Crystal record: AuAl5S8 (F-43m)

AuAl5S8 was modelled from CuAl5S8 (F-43m) by replacing Cu by Au.

How was it computed?
Structure relaxed by PBE in the program GPAW. Also run on that structure: the hybrid PBE0 (VASP). Relaxed separately: the machine-learned potential PET-OMat-S+D3(BJ) and r2SCAN (VASP).

Computing times, on virtual CPUs of a shared server
Method | k-points | One run
PBE (GPAW) | 4×4×4 | 74 s on 2 CPUs
r2SCAN (VASP) | 4×4×4 | not given
PBE0 (VASP) | 2×2×2 | not given
PET-OMat-S+D3(BJ) | n/a | under 1 s on 1 CPU
One run is the wall time to compute the 14-atom cell from scratch, at fixed geometry with those k-points, plus any analysis of its bands, orbitals and charges, which differs between methods.

The PBE0 k-mesh misses a band edge, which was reached by a step of 0.09 eV along the PBE bands. The formation energy's elemental references include the S8 molecule. In PBE, the valence edge lies off the points of symmetry and was only roughly located, which at times puts the hole mass 10% or more off.

Where are the atoms?
Cubic, F-43m (No. 216), with a = 10.181 Å
Al 16e (0.1189, 0.1189, 0.8811), 4b (0, 0, 1/2)
S 16e (0.1131, 0.1131, 0.1131), 16e (0.1335, 0.1335, 0.6335)
Au 4c (1/4, 1/4, 1/4)

Au has 4 S at 2.41 Å.

What does the calculation predict?
Band gap (eV): PBE gives 1.00, PBE0 gives 2.75, r2SCAN gives 1.65
Formation energy (eV/atom): PBE gives −0.926, PET-OMat-S+D3(BJ) gives −1.042, r2SCAN gives −1.095
Volume per atom (Å³): PBE gives 18.85, PET-OMat-S+D3(BJ) gives 18.12, r2SCAN gives 18.34
Bulk modulus (GPa): PBE gives 87
Harmonic-mean electron mass (m_e): PBE gives 0.211, r2SCAN gives 0.253
Harmonic-mean hole mass (m_e): PBE gives 0.95, r2SCAN gives 0.94
Shear modulus (GPa): PBE gives 34

In PBE the gap is indirect; the valence edge is mainly S p and Au d; the conduction edge is mainly Al s and S s.

What is known of its stability?
At 0 K, PBE finds no imaginary vibration at the zone centre, though PET-OMat-S+D3(BJ) finds it unstable, with imaginary vibration at the zone centre (down to 81i cm⁻¹).